Trigonal PbBi2SnO6 from first principles

The starting structure is that of BiFeO3 (R3c), with Fe replaced by equal parts of Pb and Sn in one ordered arrangement.

LDA: plane-wave DFT (VASP), gave the structure
HSE06@PBE: hybrid DFT (GPAW), at the LDA geometry
MACE-MPA-0: machine-learned potential, relaxed for itself

Computing times, on virtual CPUs of a shared server
Method | k-points | One run
LDA (VASP) | 5×5×5 | not given
HSE06@PBE (GPAW) | 3×3×3 | 2.7 min on 4 CPUs
MACE-MPA-0 | n/a | under 1 s on 1 CPU
One run is the wall time to compute the 10-atom cell from scratch, at fixed geometry with those k-points, plus any analysis of its bands, orbitals and charges, which differs between methods.

Spin-orbit coupling is left out of the properties listed below, though the crystal holds Bi and Pb. In LDA, the conduction edge lies off the points of symmetry and was only roughly located, which at times puts the electron mass 10% or more off. A review of the runs doubts the harmonic-mean electron mass, as the k-points may have missed a band edge, or a crossing of bands.

Property | Method and value
Band gap (eV) | LDA gives 2.04, HSE06@PBE gives 3.18
Formation energy (eV/atom) | LDA gives −1.577, MACE-MPA-0 gives −1.421
Volume per atom (Å³) | LDA gives 15.08, MACE-MPA-0 gives 16.39
Mean static permittivity | LDA gives 35.4
Bulk modulus (GPa) | LDA gives 83
Harmonic-mean electron mass (m_e) | LDA gives 0.856
Harmonic-mean hole mass (m_e) | LDA gives 1.31
Mean electronic permittivity | LDA gives 6.85
Shear modulus (GPa) | LDA gives 16
Debye temperature from elasticity (K) | LDA gives 180

In LDA the gap is indirect; the valence edge is mainly O p.

At 0 K, LDA finds no imaginary vibration at the zone centre, though MACE-MPA-0 finds it unstable against strain.

data_PbBi2SnO6
_symmetry_space_group_name_H-M 'R3'
_symmetry_Int_Tables_number 146
_cell_length_a 5.969
_cell_length_b 5.969
_cell_length_c 14.668
_cell_angle_alpha 90
_cell_angle_beta 90
_cell_angle_gamma 120
loop_
_atom_site_label
_atom_site_fract_x
_atom_site_fract_y
_atom_site_fract_z
O1 0.3362 0.2734 0.2203
O2 0.0868 0.4028 0.0503
Sn1 0 0 0.2824
Pb1 0 0 0.7628
Bi1 0 0 0.4977
Bi2 0 0 0.9915

Sn has 6 O at 2.06 to 2.13 Å; Bi has 6 O at 2.26 to 2.49 Å; Pb has 6 O at 2.42 to 2.57 Å.